Relaxed structures: CuBC4N4

In CuBC4N4, one B atom in 4 was replaced by Cd, In or Sn. All runs used one cell of 40 atoms, in which the atoms and the lattice relaxed.

CuBC4N4 (P-43m), relaxed in r2SCAN+D3(BJ):
{"group": "P-43m", "cell": {"a": 5.37}, "sites": [["B", "1b", 0.5, 0.5, 0.5], ["C", "4e", 0.3302, 0.3302, 0.3302], ["Cu", "1a", 0, 0, 0], ["N", "4e", 0.2064, 0.2064, 0.2064]]}

Cd substituting for B in CuBC4N4 (P-43m), 1 in 4, spin-polarized, relaxed in r2SCAN:
{"group": "I-43m", "cell": {"a": 11.112}, "sites": [["B", "6b", 0, 0, 0.5], ["C", "8c", 0.1136, 0.1136, 0.8864], ["C", "24g", 0.0799, 0.0799, 0.4126], ["Cd", "2a", 0, 0, 0], ["Cu", "8c", 0.2268, 0.2268, 0.2268], ["N", "8c", 0.1736, 0.1736, 0.8264], ["N", "24g", 0.1328, 0.1328, 0.3408]]}

Cd substituting for B in CuBC4N4 (P-43m), 1 in 4, spin-polarized, relaxed in PBEsol:
{"group": "I-43m", "cell": {"a": 11.062}, "sites": [["B", "6b", 0, 0, 0.5], ["C", "8c", 0.1128, 0.1128, 0.8872], ["C", "24g", 0.0801, 0.0801, 0.4124], ["Cd", "2a", 0, 0, 0], ["Cu", "8c", 0.2272, 0.2272, 0.2272], ["N", "8c", 0.1734, 0.1734, 0.8266], ["N", "24g", 0.1338, 0.1338, 0.3402]]}

Cd substituting for B in CuBC4N4 (P-43m), 1 in 4, spin-polarized, relaxed in r2SCAN+D3(BJ):
{"group": "I-43m", "cell": {"a": 11.078}, "sites": [["B", "6b", 0, 0, 0.5], ["C", "8c", 0.1135, 0.1135, 0.8865], ["C", "24g", 0.08, 0.08, 0.4126], ["Cd", "2a", 0, 0, 0], ["Cu", "8c", 0.2266, 0.2266, 0.2266], ["N", "8c", 0.1737, 0.1737, 0.8263], ["N", "24g", 0.133, 0.133, 0.3405]]}

In substituting for B in CuBC4N4 (P-43m), 1 in 4, relaxed in r2SCAN:
{"group": "I-43m", "cell": {"a": 11.065}, "sites": [["B", "6b", 0, 0, 0.5], ["C", "8c", 0.1113, 0.1113, 0.8887], ["C", "24g", 0.0803, 0.0803, 0.4122], ["Cu", "8c", 0.2277, 0.2277, 0.2277], ["In", "2a", 0, 0, 0], ["N", "8c", 0.1714, 0.1714, 0.8286], ["N", "24g", 0.1331, 0.1331, 0.3396]]}

In substituting for B in CuBC4N4 (P-43m), 1 in 4, relaxed in PBEsol:
{"group": "I-43m", "cell": {"a": 11.028}, "sites": [["B", "6b", 0, 0, 0.5], ["C", "8c", 0.1111, 0.1111, 0.8889], ["C", "24g", 0.0803, 0.0803, 0.412], ["Cu", "8c", 0.2281, 0.2281, 0.2281], ["In", "2a", 0, 0, 0], ["N", "8c", 0.1718, 0.1718, 0.8282], ["N", "24g", 0.1338, 0.1338, 0.3388]]}

In substituting for B in CuBC4N4 (P-43m), 1 in 4, relaxed in r2SCAN+D3(BJ):
{"group": "I-43m", "cell": {"a": 11.033}, "sites": [["B", "6b", 0, 0, 0.5], ["C", "8c", 0.1113, 0.1113, 0.8887], ["C", "24g", 0.0803, 0.0803, 0.4122], ["Cu", "8c", 0.2276, 0.2276, 0.2276], ["In", "2a", 0, 0, 0], ["N", "8c", 0.1716, 0.1716, 0.8284], ["N", "24g", 0.1332, 0.1332, 0.3393]]}

Sn substituting for B in CuBC4N4 (P-43m), 1 in 4, spin-polarized, relaxed in r2SCAN:
{"group": "I-43m", "cell": {"a": 11.04}, "sites": [["B", "6b", 0, 0, 0.5], ["C", "8c", 0.1088, 0.1088, 0.8912], ["C", "24g", 0.0807, 0.0807, 0.4126], ["Cu", "8c", 0.2299, 0.2299, 0.2299], ["N", "8c", 0.1696, 0.1696, 0.8304], ["N", "24g", 0.1342, 0.1342, 0.3405], ["Sn", "2a", 0, 0, 0]]}

Sn substituting for B in CuBC4N4 (P-43m), 1 in 4, spin-polarized, relaxed in PBEsol:
{"group": "I-43m", "cell": {"a": 11.006}, "sites": [["B", "6b", 0, 0, 0.5], ["C", "8c", 0.109, 0.109, 0.891], ["C", "24g", 0.0807, 0.0807, 0.4123], ["Cu", "8c", 0.2299, 0.2299, 0.2299], ["N", "8c", 0.1703, 0.1703, 0.8297], ["N", "24g", 0.1346, 0.1346, 0.3395], ["Sn", "2a", 0, 0, 0]]}

Sn substituting for B in CuBC4N4 (P-43m), 1 in 4, spin-polarized, relaxed in r2SCAN+D3(BJ):
{"group": "I-43m", "cell": {"a": 11.008}, "sites": [["B", "6b", 0, 0, 0.5], ["C", "8c", 0.1089, 0.1089, 0.8911], ["C", "24g", 0.0807, 0.0807, 0.4126], ["Cu", "8c", 0.2297, 0.2297, 0.2297], ["N", "8c", 0.1698, 0.1698, 0.8302], ["N", "24g", 0.1342, 0.1342, 0.3402], ["Sn", "2a", 0, 0, 0]]}
